Relaxed structures: Sb2Se3

One point defect at a time was put into Sb2Se3: Sb-on-Se antisite (6-fold site); Cu interstitial. The perfect cell has 35 atoms. Its lattice was held, and the atoms relaxed.

A neutral Cu interstitial in Sb2Se3 (R-3m), 35-atom cell, relaxed in PBE+D3(BJ) (Quantum ESPRESSO):
{"group": "R-3", "cell": {"a": 10.648, "c": 28.007}, "sites": [["Cu", "3a", 0, 0, 0], ["Sb", "6c", 0, 0, 0.1078], ["Sb", "18f", 0.045, 0.8076, 0.7665], ["Sb", "18f", 0.0511, 0.8138, 0.5672], ["Se", "3b", 0, 0, 0.5], ["Se", "6c", 0, 0, 0.2887], ["Se", "18f", 0.047, 0.813, 0.9543], ["Se", "18f", 0.0478, 0.8074, 0.1673], ["Se", "18f", 0.0482, 0.8101, 0.3774]]}
